Relaxed structures: YSc4N5

One point defect at a time was put into YSc4N5: N vacancy (site 2 of 3); H interstitial. The perfect cell has 30 atoms. Its lattice was held, and the atoms relaxed.

A neutral N vacancy (site 2 of 3) in YSc4N5 (R-3m), 30-atom cell, relaxed in PBEsol (Quantum ESPRESSO):
29
Lattice="4.8216 2.7837 0 0 -5.5675 0 -1.6072 -0.9279 -13.1254" pbc="T T T"
Y 0 -3.711 -13.082
Y 1.608 -0.927 -13.122
Y 3.215 1.856 -13.082
N 1.607 -2.783 -11.671
N 0.001 0 -11.671
N 3.214 0 -11.669
Sc -0.001 -1.856 -10.403
Sc 3.212 -1.852 -10.403
Sc 1.61 0.924 -10.403
N 0.002 -3.713 -9.105
N 3.214 -3.709 -9.105
N 1.605 -0.929 -9.106
Sc -0.001 -5.567 -7.892
Sc 1.607 -2.785 -7.892
Sc 3.214 0 -7.846
N -0.004 -1.858 -6.536
N 3.215 -1.852 -6.536
N 1.611 0.927 -6.536
Sc 0.085 -3.761 -5.345
Sc 3.214 -3.614 -5.345
Sc 1.522 -0.977 -5.344
N 1.605 -2.781 -4.01
N 0.002 -0.003 -4.01
Sc 1.523 -4.591 -2.672
Sc 3.215 -1.953 -2.672
Sc 0.085 -1.807 -2.673
N 0.002 -3.714 -1.478
N 3.213 -3.709 -1.478
N 1.605 -0.929 -1.477

A neutral H interstitial in YSc4N5 (R-3m), 30-atom cell, relaxed in PBEsol (Quantum ESPRESSO):
31
Lattice="4.8216 2.7837 0 0 -5.5675 0 -1.6072 -0.9279 -13.1254" pbc="T T T"
N 0.009 -5.56 -11.652
N 1.603 -2.752 -11.652
N 3.215 0.018 -11.676
H 2.357 -0.477 -11.305
Sc 0.048 -1.81 -10.359
Sc 1.551 -4.529 -10.313
Sc 3.267 -1.933 -10.313
N 0.003 -3.688 -9.101
N 3.221 -3.694 -9.101
N 1.624 -0.9 -9.115
Sc 0.012 -5.554 -7.786
Sc 1.61 -2.753 -7.786
Sc 3.215 0.018 -7.82
N 1.606 -4.619 -6.55
N 0.003 -1.836 -6.551
N 3.216 -1.84 -6.55
Sc -0.007 -3.695 -5.269
Sc 3.21 -3.699 -5.269
Sc 1.607 -0.91 -5.265
N -0.008 -5.552 -3.993
N 1.601 -2.771 -3.993
N 3.207 0.014 -3.999
Sc 1.589 -4.625 -2.742
Sc 3.203 -1.852 -2.742
Sc -0.008 -1.843 -2.734
N -0.01 -3.701 -1.44
N 3.203 -3.699 -1.44
N 1.586 -0.922 -1.443
Y 3.167 -0.009 -0.097
Y 1.605 -2.787 -0.012
Y 4.802 -2.757 -0.012
